Relaxed structures: Be2GeSiP4

In Be2GeSiP4, every Si atom was replaced by Ti or Pb. Each began in the structure of Be2GeSiP4, and the atoms and the lattice relaxed within its symmetry.

Be2GeSiP4 (I-4), relaxed in HSE06 (our DFT code):
{"group": "I-4", "cell": {"a": 5.14, "c": 10.278}, "sites": [["Be", "2a", 0, 0, 0], ["Be", "2d", 0, 0.5, 0.75], ["Ge", "2b", 0, 0, 0.5], ["P", "8g", 0.2299, 0.2437, 0.8726], ["Si", "2c", 0, 0.5, 0.25]]}

Be2GeSiP4 (I-4), relaxed in GAM (VASP):
{"group": "I-4", "cell": {"a": 5.159, "c": 10.302}, "sites": [["Be", "2a", 0, 0, 0], ["Be", "2d", 0, 0.5, 0.75], ["Ge", "2b", 0, 0, 0.5], ["P", "8g", 0.2338, 0.2422, 0.8721], ["Si", "2c", 0, 0.5, 0.25]]}

Be2GeTiP4 (I-4), relaxed in PBEsol (our DFT code):
{"group": "I-4", "cell": {"a": 5.191, "c": 10.557}, "sites": [["Be", "2a", 0, 0, 0], ["Be", "2d", 0, 0.5, 0.75], ["Ge", "2b", 0, 0, 0.5], ["P", "8g", 0.219, 0.2538, 0.8767], ["Ti", "2c", 0, 0.5, 0.25]]}

Be2GeTiP4 (I-4), relaxed in r2SCAN (our DFT code):
{"group": "I-4", "cell": {"a": 5.229, "c": 10.605}, "sites": [["Be", "2a", 0, 0, 0], ["Be", "2d", 0, 0.5, 0.75], ["Ge", "2b", 0, 0, 0.5], ["P", "8g", 0.2218, 0.2551, 0.8771], ["Ti", "2c", 0, 0.5, 0.25]]}

Be2GeTiP4 (I-4), relaxed in GAM (VASP):
{"group": "I-4", "cell": {"a": 5.245, "c": 10.621}, "sites": [["Be", "2a", 0, 0, 0], ["Be", "2d", 0, 0.5, 0.75], ["Ge", "2b", 0, 0, 0.5], ["P", "8g", 0.2246, 0.2546, 0.8768], ["Ti", "2c", 0, 0.5, 0.25]]}

Be2GePbP4 (I-4), relaxed in PBEsol (our DFT code):
{"group": "I-4", "cell": {"a": 5.303, "c": 10.703}, "sites": [["Be", "2a", 0, 0, 0], ["Be", "2d", 0, 0.5, 0.75], ["Ge", "2b", 0, 0, 0.5], ["P", "8g", 0.2014, 0.2725, 0.883], ["Pb", "2c", 0, 0.5, 0.25]]}

Be2GePbP4 (I-4), relaxed in r2SCAN (our DFT code):
{"group": "I-4", "cell": {"a": 5.337, "c": 10.75}, "sites": [["Be", "2a", 0, 0, 0], ["Be", "2d", 0, 0.5, 0.75], ["Ge", "2b", 0, 0, 0.5], ["P", "8g", 0.2053, 0.2722, 0.8828], ["Pb", "2c", 0, 0.5, 0.25]]}

Be2GePbP4 (I-4), relaxed in GAM (VASP):
{"group": "I-4", "cell": {"a": 5.366, "c": 10.815}, "sites": [["Be", "2a", 0, 0, 0], ["Be", "2d", 0, 0.5, 0.75], ["Ge", "2b", 0, 0, 0.5], ["P", "8g", 0.2085, 0.2717, 0.8827], ["Pb", "2c", 0, 0.5, 0.25]]}

Be2GeTiP4 (I-4), held on the lattice of Be2GeSiP4, relaxed in HSE06 (our DFT code):
{"group": "I-4", "cell": {"a": 5.14, "c": 10.278}, "sites": [["Be", "2a", 0, 0, 0], ["Be", "2d", 0, 0.5, 0.75], ["Ge", "2b", 0, 0, 0.5], ["P", "8g", 0.2174, 0.2553, 0.8768], ["Ti", "2c", 0, 0.5, 0.25]]}

Be2GeTiP4 (I-4), held on the lattice of Be2GeSiP4, relaxed in PBEsol (our DFT code):
{"group": "I-4", "cell": {"a": 5.127, "c": 10.259}, "sites": [["Be", "2a", 0, 0, 0], ["Be", "2d", 0, 0.5, 0.75], ["Ge", "2b", 0, 0, 0.5], ["P", "8g", 0.2156, 0.2545, 0.8766], ["Ti", "2c", 0, 0.5, 0.25]]}

Be2GeTiP4 (I-4), held on the lattice of Be2GeSiP4, relaxed in r2SCAN (our DFT code):
{"group": "I-4", "cell": {"a": 5.151, "c": 10.296}, "sites": [["Be", "2a", 0, 0, 0], ["Be", "2d", 0, 0.5, 0.75], ["Ge", "2b", 0, 0, 0.5], ["P", "8g", 0.2179, 0.2558, 0.877], ["Ti", "2c", 0, 0.5, 0.25]]}

Be2GeTiP4 (I-4), held on the lattice of Be2GeSiP4, relaxed in GAM (VASP):
{"group": "I-4", "cell": {"a": 5.159, "c": 10.302}, "sites": [["Be", "2a", 0, 0, 0], ["Be", "2d", 0, 0.5, 0.75], ["Ge", "2b", 0, 0, 0.5], ["P", "8g", 0.2201, 0.2553, 0.8767], ["Ti", "2c", 0, 0.5, 0.25]]}
